Relaxed structures: MnFePd3Ni3

A uniaxial stress strained MnFePd3Ni3 along [010]. Positive strain is tensile. Indices refer to the conventional cell of the ordered crystal (Amm2). On the tetragonal axes of the simpler crystal in which Ni and Pd aren't told apart, [010] is of the type <110>. The atoms and the rest of the lattice relaxed, so that the only stress is the imposed one.

MnFePd3Ni3 (Amm2), -0.75% uniaxial strain along [010], spin-polarized, relaxed in PBE (VASP):
{"group": "Amm2", "cell": {"a": 3.753, "b": 7.506, "c": 7.451}, "sites": [["Fe", "2a", 0, 0, 0.5043], ["Mn", "2a", 0, 0, 0.9979], ["Ni", "2b", 0.5, 0, 0.7441], ["Ni", "4e", 0.5, 0.2455, 0.5006], ["Pd", "2b", 0.5, 0, 0.252], ["Pd", "4d", 0, 0.2408, 0.7502]]}

MnFePd3Ni3 (Amm2), +0.75% uniaxial strain along [010], spin-polarized, relaxed in PBE (VASP):
{"group": "Amm2", "cell": {"a": 3.732, "b": 7.619, "c": 7.412}, "sites": [["Fe", "2a", 0, 0, 0.5055], ["Mn", "2a", 0, 0, 0.9969], ["Ni", "2b", 0.5, 0, 0.7437], ["Ni", "4e", 0.5, 0.2452, 0.5006], ["Pd", "2b", 0.5, 0, 0.2522], ["Pd", "4d", 0, 0.2412, 0.7502]]}

MnFePd3Ni3 (Amm2), +1.5% uniaxial strain along [010], spin-polarized, relaxed in PBE (VASP):
{"group": "Amm2", "cell": {"a": 3.721, "b": 7.676, "c": 7.395}, "sites": [["Fe", "2a", 0, 0, 0.506], ["Mn", "2a", 0, 0, 0.9964], ["Ni", "2b", 0.5, 0, 0.7434], ["Ni", "4e", 0.5, 0.245, 0.5007], ["Pd", "2b", 0.5, 0, 0.2523], ["Pd", "4d", 0, 0.2413, 0.7503]]}

MnFePd3Ni3 (Amm2), +1.5% uniaxial strain along [010], other dimensions held, spin-polarized, relaxed in PBE (VASP):
{"group": "Amm2", "cell": {"a": 3.742, "b": 7.676, "c": 7.431}, "sites": [["Fe", "2a", 0, 0, 0.5058], ["Mn", "2a", 0, 0, 0.9967], ["Ni", "2b", 0.5, 0, 0.7432], ["Ni", "4e", 0.5, 0.2448, 0.5007], ["Pd", "2b", 0.5, 0, 0.2523], ["Pd", "4d", 0, 0.2412, 0.7503]]}
